Relaxed structures: Mo3Sn

In Mo3Sn, a fraction x of the Sn atoms was replaced by Pt. Every composition used one cell of 8 atoms with 2 of these sites, and the atoms and the lattice relaxed.

Mo3Sn (Pm-3n), relaxed in r2SCAN-L (VASP):
{"group": "Pm-3n", "cell": {"a": 5.113}, "sites": [["Mo", "6c", 0, 0.5, 0.25], ["Sn", "2a", 0, 0, 0]]}

Mo3Sn (Pm-3n), relaxed in optB88-vdW (SIESTA):
{"group": "Pm-3n", "cell": {"a": 5.138}, "sites": [["Mo", "6c", 0, 0.5, 0.25], ["Sn", "2a", 0, 0, 0]]}

Mo6SnPt (Pm-3), relaxed in PBEsol (VASP):
{"group": "Pm-3", "cell": {"a": 5.01}, "sites": [["Mo", "6f", 0, 0.5, 0.2495], ["Pt", "1a", 0, 0, 0], ["Sn", "1b", 0.5, 0.5, 0.5]]}

Mo6SnPt (Pm-3), relaxed in LDA (ABINIT):
{"group": "Pm-3", "cell": {"a": 4.98}, "sites": [["Mo", "6f", 0, 0.5, 0.2496], ["Pt", "1a", 0, 0, 0], ["Sn", "1b", 0.5, 0.5, 0.5]]}

Mo6SnPt (Pm-3), relaxed in r2SCAN-L (VASP):
{"group": "Pm-3", "cell": {"a": 5.059}, "sites": [["Mo", "6f", 0, 0.5, 0.2494], ["Pt", "1a", 0, 0, 0], ["Sn", "1b", 0.5, 0.5, 0.5]]}

Mo6SnPt (Pm-3), relaxed in optB88-vdW (SIESTA):
{"group": "Pm-3", "cell": {"a": 5.076}, "sites": [["Mo", "6f", 0, 0.5, 0.2486], ["Pt", "1a", 0, 0, 0], ["Sn", "1b", 0.5, 0.5, 0.5]]}
